Mg4TlAg3 (Im-3m)

This crystal was modelled from MgTl (Pm-3m) by replacing 75% of the Tl by Ag in an ordered pattern.

Structure relaxed by PBEsol in the program VASP. Relaxed separately: the machine-learned potential PET-OMAD-S.

Computing times, on virtual CPUs of a shared server
Method | k-points | One run
PBEsol (VASP) | 8×8×8 | 62 s on 1 CPU
r2SCAN (VASP) | 8×8×8 | 3.3 min on 1 CPU
PET-OMAD-S | n/a | under 1 s on 1 CPU
One run is the wall time to compute the 8-atom cell from scratch, at fixed geometry with those k-points, plus any analysis of its bands, orbitals and charges, which differs between methods.

The thermal expansion is from quasi-harmonic theory to first order, for the perfect crystal. Against 85 measured crystals, PBEsol's mean coefficient was typically 8% off in insulators and 12% in metals, mostly too low, and one time in ten a quarter off or more. The phonons were computed in supercells, with k-meshes of their own and a smearing of 0.3 eV. The learned potential's expansion is only a rough guide: typically 10% off PBEsol's, and at times a third or more. A metal's electrons add a small part, which the learned potential leaves out. The heat capacity is that of harmonic phonons and any free electrons at the static lattice, with the work of expansion. Against 97 measured crystals, PBEsol's heat capacity was typically 1.5% off, and one time in ten 5% or more.

{"space_group": "Im-3m (No. 229)", "abc_angstrom": [6.71, 6.71, 6.71], "angles": [90, 90, 90], "sites": [["Mg", "8c", 0.25, 0.25, 0.25], ["Ag", "6b", 0, 0, 0.5], ["Tl", "2a", 0, 0, 0]]}

Method | Formation energy (eV/atom) | Volume per atom (Å³) | Mean linear thermal expansion coefficient at 300 K (10⁻⁶/K) | Heat capacity at constant pressure at 300 K (J/(K·mol of atoms))
PBEsol | −0.179 | 18.89 | 24.1 | 25.2
PET-OMAD-S | −0.168 | 18.89 | 26.2 | 25.1

It has no band gap in PBEsol. Local-orbital RPBE in the program SIESTA disagrees on the volume per atom, giving 20.77 Å³.

At 0 K, PBEsol finds no imaginary vibration at the zone centre. Its PBEsol energy of mixing from MgTl and MgAg in the Pm-3m structure is +32 meV/atom.